Relaxed structures: VGe2As

Biaxial strain was applied to a sheet of VGe2As in its plane. Positive strain is tensile. Only the atoms relaxed in the strained cells.

A sheet of VGe2As, relaxed in PBE (GPAW):
4
Lattice="3.7204 0 0 -1.8602 3.222 0 0 0 17.3985" pbc="T T F"
Ge 0 2.148 6.64
Ge 1.86 1.074 8.039
V 0 2.148 9.556
As 1.86 1.074 10.736

A sheet of VGe2As, relaxed in PBEsol (VASP):
4
Lattice="3.6412 0 0 -1.8206 3.1534 0 0 0 17.3985" pbc="T T F"
Ge 0 2.102 6.623
Ge 1.821 1.051 8.049
V 0 2.102 9.553
As 1.821 1.051 10.747

A sheet of VGe2As, -1% biaxial strain in its plane, relaxed in PBE (GPAW):
4
Lattice="3.6842 0 0 -1.8421 3.1907 0 0 0 17.3985" pbc="T T F"
Ge 0 2.127 6.612
Ge 1.842 1.064 8.035
V 0 2.127 9.561
As 1.842 1.064 10.764

A sheet of VGe2As, -1% biaxial strain in its plane, relaxed in PBEsol (VASP):
4
Lattice="3.6048 0 0 -1.8024 3.1218 0 0 0 17.3985" pbc="T T F"
Ge 0 2.081 6.593
Ge 1.802 1.041 8.046
V 0 2.081 9.558
As 1.802 1.041 10.775

A sheet of VGe2As, -0.5% biaxial strain in its plane, relaxed in PBE (GPAW):
4
Lattice="3.7029 0 0 -1.8514 3.2068 0 0 0 17.3985" pbc="T T F"
Ge 0 2.138 6.627
Ge 1.851 1.069 8.037
V 0 2.138 9.558
As 1.851 1.069 10.749

A sheet of VGe2As, -0.5% biaxial strain in its plane, relaxed in PBEsol (VASP):
4
Lattice="3.623 0 0 -1.8115 3.1376 0 0 0 17.3985" pbc="T T F"
Ge 0 2.092 6.608
Ge 1.811 1.046 8.047
V 0 2.092 9.556
As 1.811 1.046 10.761

A sheet of VGe2As, +0.5% biaxial strain in its plane, relaxed in PBE (GPAW):
4
Lattice="3.7401 0 0 -1.87 3.239 0 0 0 17.3985" pbc="T T F"
Ge 0 2.159 6.656
Ge 1.87 1.08 8.04
V 0 2.159 9.554
As 1.87 1.08 10.722

A sheet of VGe2As, +0.5% biaxial strain in its plane, relaxed in PBEsol (VASP):
4
Lattice="3.6594 0 0 -1.8297 3.1691 0 0 0 17.3985" pbc="T T F"
Ge 0 2.113 6.637
Ge 1.83 1.056 8.05
V 0 2.113 9.551
As 1.83 1.056 10.734

A sheet of VGe2As, +1% biaxial strain in its plane, relaxed in PBE (GPAW):
4
Lattice="3.7587 0 0 -1.8793 3.2551 0 0 0 17.3985" pbc="T T F"
Ge 0 2.17 6.67
Ge 1.879 1.085 8.042
V 0 2.17 9.552
As 1.879 1.085 10.708

A sheet of VGe2As, +1% biaxial strain in its plane, relaxed in PBEsol (VASP):
4
Lattice="3.6776 0 0 -1.8388 3.1849 0 0 0 17.3985" pbc="T T F"
Ge 0 2.123 6.651
Ge 1.839 1.062 8.052
V 0 2.123 9.548
As 1.839 1.062 10.72
